Relaxed structures: Zr2InC

The amount of Al in Zr2InC was varied, by putting it in place of one In atom in cells of 32 and 16 atoms. In each cell the atoms and the lattice relaxed.

Zr2InC (P63/mmc), relaxed in revTPSS (VASP):
{"group": "P6_3/mmc", "cell": {"a": 3.341, "c": 14.982}, "sites": [["C", "2a", 0, 0, 0], ["In", "2d", "1/3", "2/3", 0.75], ["Zr", "4f", "1/3", "2/3", 0.0827]]}

Al substituting for In in Zr2InC (P63/mmc), 12.5% Al, relaxed in PBEsol (VASP):
{"group": "P-6m2", "cell": {"a": 6.652, "c": 14.88}, "sites": [["Al", "1a", 0, 0, 0], ["C", "2i", "2/3", "1/3", 0.2484], ["C", "6n", 0.1666, 0.3331, 0.2493], ["In", "1d", "1/3", "2/3", 0.5], ["In", "3j", 0.0003, 0.5001, 0], ["In", "3k", 0.3336, 0.1668, 0.5], ["Zr", "2g", 0, 0, 0.3321], ["Zr", "2h", "1/3", "2/3", 0.1666], ["Zr", "6n", 0.3316, 0.1658, 0.1657], ["Zr", "6n", 0.5003, 0.0005, 0.3317]]}

Al substituting for In in Zr2InC (P63/mmc), 25% Al, relaxed in PBEsol (VASP):
16
Lattice="3.3214 0 0 -1.6607 2.8764 0 0 0 29.6425" pbc="T T T"
C 0 0 0.094
Zr 0 1.918 1.348
Al 1.661 0.959 3.705
Zr 0 1.918 6.062
C 0 0 7.317
Zr 1.661 0.959 8.544
In 0 1.918 11.051
Zr 1.661 0.959 13.555
C 0 0 14.789
Zr 0 1.918 16.024
In 1.661 0.959 18.527
Zr 0 1.918 21.03
C 0 0 22.264
Zr 1.661 0.959 23.498
In 0 1.918 26.002
Zr 1.661 0.959 28.509

Al substituting for In in Zr2InC (P63/mmc), 25% Al, relaxed in revTPSS (VASP):
16
Lattice="3.3316 0 0 -1.6658 2.8853 0 0 0 29.7424" pbc="T T T"
C 0 0 0.098
Zr 0 1.924 1.361
Al 1.666 0.962 3.718
Zr 0 1.924 6.075
C 0 0 7.338
Zr 1.666 0.962 8.573
In 0 1.924 11.086
Zr 1.666 0.962 13.596
C 0 0 14.838
Zr 0 1.924 16.08
In 1.666 0.962 18.589
Zr 0 1.924 21.098
C 0 0 22.34
Zr 1.666 0.962 23.582
In 0 1.924 26.092
Zr 1.666 0.962 28.605
